Mo4InC2As (P-6m2)

This crystal was built from V4InC2As (P-6m2) by replacing V by Mo.

How was it computed?
We optimised the atoms and lattice with plane-wave r2SCAN in our DFT code, keeping the symmetry. For comparison we relaxed it with PBEsol (our DFT code).

Computing times, on virtual CPUs of a shared Intel Xeon server
Method | k-points | One run
r2SCAN (our DFT code) | 13×13×3 | 86 s on 1 CPU
PBEsol (our DFT code) | 13×13×3 | 54 s on 1 CPU
r2SCAN-L (VASP) | 13×13×3 | not given
r2SCAN+D3(BJ)-ATM (our DFT code) | 13×13×3 | 51 s on 1 CPU
HSE06 (our DFT code) | 11×11×3 | 58 s on 6 CPUs
HSE12s (our DFT code) | 11×11×3 | 60 s on 6 CPUs
PBEsol+DMFT (w2dynamics) | 18×18×4 | not given
One run is the wall time to compute the 8-atom cell from scratch, at fixed geometry with those k-points, plus any analysis of its bands, orbitals and charges, which differs between methods. DMFT's k-points and times are for primitive cells, which can have fewer atoms, and one run covers its bands and all the iterations of its loop.

The formation energy's elemental references include diamond-cubic C. The resistivity is only the part that phonons cause in a perfect, ordered crystal, by the Boltzmann equation with harmonic phonons and no thermal expansion. In tests, half of 74 compounds measured 1.1 to 2 times r2SCAN's value, or 1.2 to 2.1 times PBEsol's, in part from their defects. A quarter measured more, carbides often several times as much, and a few about a third less than was computed. With a mean free path under about 3 nm a real metal's resistivity begins to saturate. That is left out, and may be why PBEsol puts titanium's and vanadium's about 25% high. Vanadium's is 60% high in r2SCAN, which makes its coupling too strong. The mean over directions is the inverse of the mean conductivity, and is near a polycrystal's value.

Where are the atoms?
The crystal is hexagonal (P-6m2). Its primitive cell in POSCAR format:
Mo4InC2As
1.0
3.1772 0 0
-1.5886 2.7516 0
0 0 12.88
C Mo As In
2 4 1 1
Direct
0.6667 0.3333 0.2633
0.6667 0.3333 0.7367
0 0 0.3527
0 0 0.6473
0.3333 0.6667 0.1841
0.3333 0.6667 0.8159
0.3333 0.6667 0.5
0 0 0

What is known of its stability?
At 0 K, r2SCAN finds an imaginary vibration in a supercell of 576 atoms, which may only come from too few k-points, though PBEsol finds no imaginary vibration in a supercell of 400 atoms.

What does the calculation predict?
Formation energy (eV/atom): r2SCAN gives −0.090, PBEsol gives −0.124
Volume per atom (Å³): r2SCAN gives 14.08, PBEsol gives 13.75
Resistivity from phonons at 300 K (mean over directions), in μΩ cm: PBEsol gives 48.4
Bulk modulus (GPa): PBEsol gives 204

It has no band gap in r2SCAN, and the states at the Fermi level are mainly Mo d. It has none in HSE06 or HSE12s either. Dynamical mean-field theory (PBEsol+DMFT in w2dynamics; U = 3.2 eV and J = 0.53 eV on Mo d; a static U of 2 eV on As p) describes the paramagnet at 600 K. Such results depend on U and J, and some true Mott insulators stay metals. The paramagnet is a Fermi liquid. It has a mass enhancement of 1.1 and no large unscreened d moment.